Relaxed structures: Ti3Ir2NiAl3

In Ti3Ir2NiAl3, every Ni atom was replaced by Co, Pd or Pt. Each began in the structure of Ti3Ir2NiAl3, and the atoms and the lattice relaxed within its symmetry.

Ti3Ir2NiAl3 (P-62m), relaxed in BLYP (VASP):
{"group": "P-62m", "cell": {"a": 7.198, "c": 3.11}, "sites": [["Al", "3g", 0, 0.2623, 0.5], ["Ir", "2d", "1/3", "2/3", 0.5], ["Ni", "1a", 0, 0, 0], ["Ti", "3f", 0, 0.6087, 0]]}

Ti3Ir2NiAl3 (P-62m), relaxed in TM (VASP):
{"group": "P-62m", "cell": {"a": 7.114, "c": 2.988}, "sites": [["Al", "3g", 0, 0.2664, 0.5], ["Ir", "2d", "1/3", "2/3", 0.5], ["Ni", "1a", 0, 0, 0], ["Ti", "3f", 0, 0.612, 0]]}

Ti3Ir2CoAl3 (P-62m), spin-polarized, relaxed in PBEsol (our DFT code):
{"group": "P-62m", "cell": {"a": 7.118, "c": 2.953}, "sites": [["Al", "3g", 0, 0.2693, 0.5], ["Co", "1a", 0, 0, 0], ["Ir", "2d", "1/3", "2/3", 0.5], ["Ti", "3f", 0, 0.6166, 0]]}

Ti3Ir2CoAl3 (P-62m), spin-polarized, relaxed in BLYP (VASP):
{"group": "P-62m", "cell": {"a": 7.212, "c": 3.076}, "sites": [["Al", "3g", 0, 0.2657, 0.5], ["Co", "1a", 0, 0, 0], ["Ir", "2d", "1/3", "2/3", 0.5], ["Ti", "3f", 0, 0.6145, 0]]}

Ti3Ir2CoAl3 (P-62m), spin-polarized, relaxed in TM (VASP):
{"group": "P-62m", "cell": {"a": 7.131, "c": 2.957}, "sites": [["Al", "3g", 0, 0.2699, 0.5], ["Co", "1a", 0, 0, 0], ["Ir", "2d", "1/3", "2/3", 0.5], ["Ti", "3f", 0, 0.6172, 0]]}

Ti3Ir2CoAl3 (P-62m), spin-polarized, relaxed in HSE06 (our DFT code):
{"group": "P-62m", "cell": {"a": 7.118, "c": 2.984}, "sites": [["Al", "3g", 0, 0.2666, 0.5], ["Co", "1a", 0, 0, 0], ["Ir", "2d", "1/3", "2/3", 0.5], ["Ti", "3f", 0, 0.6131, 0]]}

Ti3Ir2PdAl3 (P-62m), relaxed in PBEsol (our DFT code):
{"group": "P-62m", "cell": {"a": 7.219, "c": 3.0}, "sites": [["Al", "3g", 0, 0.2793, 0.5], ["Ir", "2d", "1/3", "2/3", 0.5], ["Pd", "1a", 0, 0, 0], ["Ti", "3f", 0, 0.607, 0]]}

Ti3Ir2PdAl3 (P-62m), relaxed in BLYP (VASP):
{"group": "P-62m", "cell": {"a": 7.313, "c": 3.136}, "sites": [["Al", "3g", 0, 0.2764, 0.5], ["Ir", "2d", "1/3", "2/3", 0.5], ["Pd", "1a", 0, 0, 0], ["Ti", "3f", 0, 0.6036, 0]]}

Ti3Ir2PdAl3 (P-62m), relaxed in TM (VASP):
{"group": "P-62m", "cell": {"a": 7.243, "c": 2.992}, "sites": [["Al", "3g", 0, 0.2809, 0.5], ["Ir", "2d", "1/3", "2/3", 0.5], ["Pd", "1a", 0, 0, 0], ["Ti", "3f", 0, 0.6086, 0]]}

Ti3Ir2PdAl3 (P-62m), relaxed in HSE06 (our DFT code):
{"group": "P-62m", "cell": {"a": 7.214, "c": 3.025}, "sites": [["Al", "3g", 0, 0.2769, 0.5], ["Ir", "2d", "1/3", "2/3", 0.5], ["Pd", "1a", 0, 0, 0], ["Ti", "3f", 0, 0.6044, 0]]}

Ti3Ir2PtAl3 (P-62m), relaxed in PBEsol (our DFT code):
{"group": "P-62m", "cell": {"a": 7.196, "c": 3.034}, "sites": [["Al", "3g", 0, 0.2803, 0.5], ["Ir", "2d", "1/3", "2/3", 0.5], ["Pt", "1a", 0, 0, 0], ["Ti", "3f", 0, 0.6098, 0]]}

Ti3Ir2PtAl3 (P-62m), relaxed in BLYP (VASP):
{"group": "P-62m", "cell": {"a": 7.274, "c": 3.188}, "sites": [["Al", "3g", 0, 0.2767, 0.5], ["Ir", "2d", "1/3", "2/3", 0.5], ["Pt", "1a", 0, 0, 0], ["Ti", "3f", 0, 0.607, 0]]}

Ti3Ir2PtAl3 (P-62m), relaxed in TM (VASP):
{"group": "P-62m", "cell": {"a": 7.218, "c": 3.021}, "sites": [["Al", "3g", 0, 0.2815, 0.5], ["Ir", "2d", "1/3", "2/3", 0.5], ["Pt", "1a", 0, 0, 0], ["Ti", "3f", 0, 0.6117, 0]]}

Ti3Ir2PtAl3 (P-62m), relaxed in HSE06 (our DFT code):
{"group": "P-62m", "cell": {"a": 7.189, "c": 3.058}, "sites": [["Al", "3g", 0, 0.2782, 0.5], ["Ir", "2d", "1/3", "2/3", 0.5], ["Pt", "1a", 0, 0, 0], ["Ti", "3f", 0, 0.6087, 0]]}

Ti3Ir2PtAl3 (P-62m), relaxed in LDA (SIESTA):
{"group": "P-62m", "cell": {"a": 7.154, "c": 3.004}, "sites": [["Al", "3g", 0, 0.2811, 0.5], ["Ir", "2d", "1/3", "2/3", 0.5], ["Pt", "1a", 0, 0, 0], ["Ti", "3f", 0, 0.6105, 0]]}
